Relaxed structures: ZrPt2Se5Te

In ZrPt2Se5Te, every Zr atom was replaced by Ti, Mo or Hf. Each began in the structure of ZrPt2Se5Te, and the atoms and the lattice relaxed within its symmetry.

ZrPt2Se5Te (Cm), relaxed in r2SCAN+rVV10 (VASP):
{"group": "Cm", "cell": {"a": 6.371, "b": 11.097, "c": 6.53, "beta": 107.85}, "sites": [["Pt", "4b", 0.1508, 0.1672, 0.9988], ["Se", "2a", 0.4567, 0.5, 0.7356], ["Se", "4b", 0.4068, 0.3176, 0.2418], ["Se", "4b", 0.4082, 0.1685, 0.7722], ["Te", "2a", 0.3957, 0, 0.2506], ["Zr", "2a", 0.2159, 0.5, 0.9885]]}

ZrPt2Se5Te (Cm), relaxed in rev-vdW-DF2 (VASP):
{"group": "Cm", "cell": {"a": 6.357, "b": 11.133, "c": 6.443, "beta": 107.82}, "sites": [["Pt", "4b", 0.1475, 0.1664, 0.9977], ["Se", "2a", 0.4554, 0.5, 0.7255], ["Se", "4b", 0.405, 0.3164, 0.2489], ["Se", "4b", 0.4088, 0.1665, 0.7682], ["Te", "2a", 0.398, 0, 0.2534], ["Zr", "2a", 0.2237, 0.5, 0.9915]]}

TiPt2Se5Te (Cm), relaxed in r2SCAN+rVV10 (VASP):
{"group": "Cm", "cell": {"a": 6.283, "b": 10.982, "c": 6.452, "beta": 108.08}, "sites": [["Pt", "4b", 0.1513, 0.167, 0.9988], ["Se", "2a", 0.4392, 0.5, 0.7389], ["Se", "4b", 0.3992, 0.3251, 0.2374], ["Se", "4b", 0.4171, 0.1619, 0.7763], ["Te", "2a", 0.41, 0, 0.2465], ["Ti", "2a", 0.2156, 0.5, 0.9897]]}

TiPt2Se5Te (Cm), relaxed in rev-vdW-DF2 (VASP):
{"group": "Cm", "cell": {"a": 6.269, "b": 11.025, "c": 6.331, "beta": 107.73}, "sites": [["Pt", "4b", 0.3524, 0.3342, 0.002], ["Se", "2a", 0.0606, 0, 0.2726], ["Se", "4b", 0.0806, 0.34, 0.2279], ["Se", "4b", 0.1051, 0.1758, 0.755], ["Te", "2a", 0.0884, 0.5, 0.7494], ["Ti", "2a", 0.2747, 0, 0.0079]]}

MoPt2Se5Te (Cm), relaxed in r2SCAN+rVV10 (VASP):
{"group": "Cm", "cell": {"a": 6.165, "b": 11.133, "c": 6.42, "beta": 108.65}, "sites": [["Mo", "2a", 0.2425, 0.5, 0.9961], ["Pt", "4b", 0.1453, 0.162, 0.9997], ["Se", "2a", 0.4213, 0.5, 0.7171], ["Se", "4b", 0.3913, 0.328, 0.2368], ["Se", "4b", 0.4213, 0.1614, 0.7842], ["Te", "2a", 0.4203, 0, 0.2455]]}

MoPt2Se5Te (Cm), relaxed in rev-vdW-DF2 (VASP):
{"group": "Cm", "cell": {"a": 6.163, "b": 11.155, "c": 6.359, "beta": 109.23}, "sites": [["Mo", "2a", 0.2548, 0, 0.0024], ["Pt", "4b", 0.3574, 0.3391, 0.0015], ["Se", "2a", 0.0838, 0, 0.2918], ["Se", "4b", 0.0801, 0.3407, 0.2204], ["Se", "4b", 0.1065, 0.172, 0.7558], ["Te", "2a", 0.0735, 0.5, 0.7502]]}

HfPt2Se5Te (Cm), relaxed in r2SCAN+rVV10 (VASP):
{"group": "Cm", "cell": {"a": 6.378, "b": 11.069, "c": 6.532, "beta": 107.94}, "sites": [["Hf", "2a", 0.206, 0.5, 0.9867], ["Pt", "4b", 0.1542, 0.1679, 0.9994], ["Se", "2a", 0.4521, 0.5, 0.7418], ["Se", "4b", 0.4074, 0.3206, 0.2387], ["Se", "4b", 0.4104, 0.1683, 0.7718], ["Te", "2a", 0.3979, 0, 0.2517]]}

HfPt2Se5Te (Cm), relaxed in rev-vdW-DF2 (VASP):
{"group": "Cm", "cell": {"a": 6.366, "b": 11.103, "c": 6.45, "beta": 107.83}, "sites": [["Hf", "2a", 0.2157, 0.5, 0.9891], ["Pt", "4b", 0.1505, 0.167, 0.9984], ["Se", "2a", 0.4518, 0.5, 0.7303], ["Se", "4b", 0.4053, 0.3191, 0.2464], ["Se", "4b", 0.4107, 0.1664, 0.7684], ["Te", "2a", 0.3996, 0, 0.2541]]}

TiPt2Se5Te (Cm), held on the lattice of ZrPt2Se5Te, relaxed in r2SCAN+rVV10 (VASP):
{"group": "Cm", "cell": {"a": 6.37, "b": 11.1, "c": 6.528, "beta": 107.85}, "sites": [["Pt", "4b", 0.1529, 0.1674, 0.9993], ["Se", "2a", 0.4428, 0.5, 0.7466], ["Se", "4b", 0.3972, 0.3257, 0.2306], ["Se", "4b", 0.4194, 0.1624, 0.782], ["Te", "2a", 0.406, 0, 0.2412], ["Ti", "2a", 0.2122, 0.5, 0.9883]]}

TiPt2Se5Te (Cm), held on the lattice of ZrPt2Se5Te, relaxed in rev-vdW-DF2 (VASP):
{"group": "Cm", "cell": {"a": 6.357, "b": 11.132, "c": 6.444, "beta": 107.8}, "sites": [["Pt", "4b", 0.1491, 0.1663, 0.9984], ["Se", "2a", 0.4413, 0.5, 0.7357], ["Se", "4b", 0.3945, 0.3247, 0.2374], ["Se", "4b", 0.42, 0.1606, 0.7787], ["Te", "2a", 0.4088, 0, 0.2442], ["Ti", "2a", 0.2226, 0.5, 0.9911]]}
